Relaxed structures: Pt2NiCu3

The outermost plane of Cu on both faces of a (001) film of Pt2NiCu3 was replaced by Fe, Co or Ru. The film has 12 atoms in its cell. They relaxed, at the in-plane lattice that an earlier step gave it.

A (001) film of Pt2NiCu3, about 11 Å thick (on the ordered crystal's own axes), relaxed in PBEsol:
12
Lattice="3.6936 0 0 0 3.6936 0 0 0 22.0987" pbc="T T F"
Cu 0 0 6.529
Pt 1.847 1.847 6.566
Ni 1.847 0 8.289
Cu 0 1.847 8.29
Pt 0 0 10.07
Cu 1.847 1.847 10.091
Pt 1.847 0 12.029
Cu 0 1.847 12.008
Ni 0 0 13.81
Cu 1.847 1.847 13.808
Pt 0 1.847 15.532
Cu 1.847 0 15.57

A (001) film of Pt2NiCu3, about 11 Å thick (on the ordered crystal's own axes), relaxed in r2SCAN:
12
Lattice="3.6936 0 0 0 3.6936 0 0 0 22.0987" pbc="T T F"
Cu 0 0 6.476
Pt 1.847 1.847 6.522
Ni 1.847 0 8.26
Cu 0 1.847 8.259
Pt 0 0 10.056
Cu 1.847 1.847 10.079
Pt 1.847 0 12.043
Cu 0 1.847 12.02
Ni 0 0 13.839
Cu 1.847 1.847 13.84
Cu 1.847 0 15.623
Pt 0 1.847 15.577

A (001) film of Pt2NiCu3, about 11 Å thick (on the ordered crystal's own axes), with Fe for the outermost Cu, spin-polarized, relaxed in PBEsol:
12
Lattice="3.6936 0 0 0 3.6936 0 0 0 22.0411" pbc="T T F"
Fe 0 0 6.474
Pt 1.847 1.847 6.489
Ni 1.847 0 8.202
Cu 0 1.847 8.254
Pt 0 0 10.037
Cu 1.847 1.847 10.058
Pt 1.847 0 12.004
Cu 0 1.847 11.983
Ni 0 0 13.839
Cu 1.847 1.847 13.787
Fe 1.847 0 15.567
Pt 0 1.847 15.552

A (001) film of Pt2NiCu3, about 11 Å thick (on the ordered crystal's own axes), with Fe for the outermost Cu, spin-polarized, relaxed in r2SCAN:
12
Lattice="3.6936 0 0 0 3.6936 0 0 0 22.0411" pbc="T T F"
Fe 0 0 6.351
Pt 1.847 1.847 6.416
Ni 1.847 0 8.162
Cu 0 1.847 8.218
Pt 0 0 10.011
Cu 1.847 1.847 10.048
Pt 1.847 0 12.03
Cu 0 1.847 11.993
Cu 1.847 1.847 13.823
Ni 0 0 13.879
Pt 0 1.847 15.625
Fe 1.847 0 15.69

A (001) film of Pt2NiCu3, about 11 Å thick (on the ordered crystal's own axes), with Co for the outermost Cu, spin-polarized, relaxed in PBEsol:
12
Lattice="3.6936 0 0 0 3.6936 0 0 0 22.0411" pbc="T T F"
Pt 1.847 1.847 6.498
Co 0 0 6.556
Ni 1.847 0 8.2
Cu 0 1.847 8.257
Pt 0 0 10.037
Cu 1.847 1.847 10.058
Pt 1.847 0 12.005
Cu 0 1.847 11.983
Ni 0 0 13.841
Cu 1.847 1.847 13.784
Co 1.847 0 15.486
Pt 0 1.847 15.543

A (001) film of Pt2NiCu3, about 11 Å thick (on the ordered crystal's own axes), with Co for the outermost Cu, spin-polarized, relaxed in r2SCAN:
12
Lattice="3.6936 0 0 0 3.6936 0 0 0 22.0411" pbc="T T F"
Co 0 0 6.425
Pt 1.847 1.847 6.421
Ni 1.847 0 8.165
Cu 0 1.847 8.217
Pt 0 0 10.014
Cu 1.847 1.847 10.048
Pt 1.847 0 12.028
Cu 0 1.847 11.993
Cu 1.847 1.847 13.824
Ni 0 0 13.876
Co 1.847 0 15.616
Pt 0 1.847 15.62

A (001) film of Pt2NiCu3, about 11 Å thick (on the ordered crystal's own axes), with Ru for the outermost Cu, spin-polarized, relaxed in PBEsol:
12
Lattice="3.6936 0 0 0 3.6936 0 0 0 22.0411" pbc="T T F"
Ru 0 0 6.442
Pt 1.847 1.847 6.435
Ni 1.847 0 8.194
Cu 0 1.847 8.261
Pt 0 0 10.035
Cu 1.847 1.847 10.061
Pt 1.847 0 12.007
Cu 0 1.847 11.98
Ni 0 0 13.847
Cu 1.847 1.847 13.781
Ru 1.847 0 15.599
Pt 0 1.847 15.606

A (001) film of Pt2NiCu3, about 11 Å thick (on the ordered crystal's own axes), with Ru for the outermost Cu, spin-polarized, relaxed in r2SCAN (doubtful):
12
Lattice="3.6936 0 0 0 3.6936 0 0 0 22.0411" pbc="T T F"
Ru 0 0 6.296
Pt 1.847 1.847 6.393
Ni 1.847 0 8.157
Cu 0 1.847 8.216
Pt 0 0 10.017
Cu 1.847 1.847 10.049
Pt 1.847 0 12.024
Cu 0 1.847 11.992
Cu 1.847 1.847 13.825
Ni 0 0 13.884
Pt 0 1.847 15.648
Ru 1.847 0 15.745
